Computed properties of Cu3Ag3Sn2Bi2 (Pm)

This crystal was derived from Ag3SnSb (P21/m) by replacing 50% of the Ag by Cu in an ordered pattern, then replacing Sb by Bi.

Our DFT code relaxed the cell in r2SCAN, with our DFT code's soft PAW datasets, plane waves to 500 eV, Gaussian smearing of 0.1 eV. A copy was also relaxed with the hybrid HSE06 (our DFT code), PBEsol (our DFT code) and the machine-learned potential PET-OMat-S.

Computing times, on virtual CPUs of a shared AMD EPYC server
Method | k-points | One run
r2SCAN (our DFT code) | 6×7×4 | 3.4 min on 1 CPU
PBEsol (our DFT code) | 6×7×4 | 1.9 min on 1 CPU
r2SCAN-L (VASP) | 6×7×4 | not given
r2SCAN+SOC (our DFT code) | 6×7×4 | 1.9 min on 4 CPUs
HSE06 (our DFT code) | 6×7×4 | 83 s on 8 CPUs
PET-OMat-S | n/a | under 1 s on 1 CPU
One run is the wall time to compute the 10-atom cell from scratch, at fixed geometry with those k-points, plus any analysis of its bands, orbitals and charges, which differs between methods.

HSE06 tends to make a metal's bands too wide and its moments too large, so a GGA is often nearer to measurement. The density of states is a broadened average over interpolated bands, and can be 20% or more from the value at the Fermi level itself.

The crystal is monoclinic (Pm). Its primitive cell in POSCAR format:
Cu3Ag3Sn2Bi2
1.0
5.4617 0 -0.0204
0 4.3239 0
-1.3539 0 8.5449
Cu Ag Sn Bi
3 3 2 2
Direct
0.0804 0.75 0.2147
0.7898 0.25 0.4378
0.4736 0.25 0.7851
0.9722 0.25 0.7472
0.0824 0.75 0.5327
0.6052 0.75 0.2684
0.6215 0.75 0.6358
0.289 0.25 0.3697
0.2739 0.75 0.9371
0.8119 0.25 0.0714

Property | r2SCAN | HSE06 | PBEsol | PET-OMat-S
Formation energy (eV/atom) | 0.152 | 0.080 | 0.078 | 0.093
Volume per atom (Å³) | 20.17 | 20.29 | 19.50 | 20.59
Density of states at E_F (states/eV per atom) | 0.38 | 0.33 | 0.38 | n/a

It has no band gap in r2SCAN. It has none in HSE06 either. With 8×10×5 k-points in place of 6×7×4, r2SCAN gives a density of states at E_F of 0.34 states/eV per atom.

At 0 K, PET-OMat-S finds almost no stiffness against one strain. In r2SCAN it is unstable against its elements.